Relaxed structures: AlP

Films of AlP with (10-10) faces were cut to different thicknesses. Each has the bulk's composition, and bare surfaces. The in-plane lattice was held at the bulk's, and all atoms relaxed.

The (10-10) surface of AlP (P63mc), 6.7 Å film, relaxed in r2SCAN (VASP):
8
Lattice="3.8621 0 0 0 6.3455 0 0 0 17.4659" pbc="T T F"
P 1.931 2.386 6.323
Al 1.931 0.248 7.028
Al 0 3.023 7.494
P 0 5.448 7.636
P 0 2.275 9.83
Al 0 6.195 9.972
Al 1.931 3.421 10.438
P 1.931 5.559 11.143

The (10-10) surface of AlP (P63mc), 6.7 Å film, relaxed in LDA (GPAW):
8
Lattice="3.8369 0 0 0 6.3018 0 0 0 17.4659" pbc="T T F"
P 1.918 2.384 6.318
Al 1.918 0.258 7.059
Al 0 2.989 7.51
P 0 5.398 7.648
P 0 2.247 9.818
Al 0 6.14 9.956
Al 1.918 3.409 10.407
P 1.918 5.535 11.148

The (10-10) surface of AlP (P63mc), 13.4 Å film, relaxed in r2SCAN (VASP):
16
Lattice="3.8621 0 0 0 6.3455 0 0 0 24.1648" pbc="T T F"
P 1.931 2.444 6.331
Al 1.931 0.31 7.015
Al 0 3.054 7.529
P 0 5.487 7.619
P 0 2.341 9.826
Al 0 6.309 9.885
Al 1.931 3.114 10.947
P 1.931 5.497 10.978
P 1.931 2.324 13.186
Al 1.931 6.286 13.218
Al 0 3.136 14.279
P 0 5.513 14.339
P 0 2.315 16.546
Al 0 6.226 16.636
Al 1.931 3.482 17.15
P 1.931 5.617 17.834

The (10-10) surface of AlP (P63mc), 13.4 Å film, relaxed in LDA (GPAW):
16
Lattice="3.8369 0 0 0 6.3018 0 0 0 24.1648" pbc="T T F"
P 1.918 2.448 6.348
Al 1.918 0.325 7.067
Al 0 3.028 7.561
P 0 5.443 7.651
P 0 2.32 9.837
Al 0 6.259 9.898
Al 1.918 3.084 10.955
P 1.918 5.452 10.987
P 1.918 2.301 13.178
Al 1.918 6.235 13.21
Al 0 3.108 14.267
P 0 5.471 14.328
P 0 2.292 16.514
Al 0 6.179 16.603
Al 1.918 3.476 17.097
P 1.918 5.598 17.817

The (10-10) surface of AlP (P63mc), 16.7 Å film, relaxed in r2SCAN (VASP):
20
Lattice="3.8621 0 0 0 6.3455 0 0 0 27.5143" pbc="T T F"
P 1.931 2.455 6.336
Al 1.931 0.321 7.019
Al 0 3.064 7.535
P 0 5.498 7.623
P 0 2.351 9.832
Al 0 6.32 9.888
Al 1.931 3.119 10.957
P 1.931 5.504 10.98
P 1.931 2.339 13.196
Al 1.931 6.309 13.209
Al 0 3.136 14.305
P 0 5.512 14.319
P 0 2.332 16.535
Al 0 6.292 16.557
Al 1.931 3.147 17.626
P 1.931 5.524 17.682
P 1.931 2.325 19.891
Al 1.931 6.237 19.979
Al 0 3.494 20.495
P 0 5.628 21.178

The (10-10) surface of AlP (P63mc), 16.7 Å film, relaxed in LDA (GPAW):
20
Lattice="3.8369 0 0 0 6.3018 0 0 0 27.5143" pbc="T T F"
P 1.918 2.459 6.362
Al 1.918 0.336 7.08
Al 0 3.039 7.576
P 0 5.454 7.663
P 0 2.332 9.852
Al 0 6.271 9.909
Al 1.918 3.092 10.973
P 1.918 5.461 10.997
P 1.918 2.319 13.198
Al 1.918 6.261 13.212
Al 0 3.11 14.302
P 0 5.47 14.316
P 0 2.31 16.517
Al 0 6.243 16.541
Al 1.918 3.12 17.605
P 1.918 5.483 17.662
P 1.918 2.303 19.851
Al 1.918 6.19 19.938
Al 0 3.487 20.434
P 0 5.61 21.152
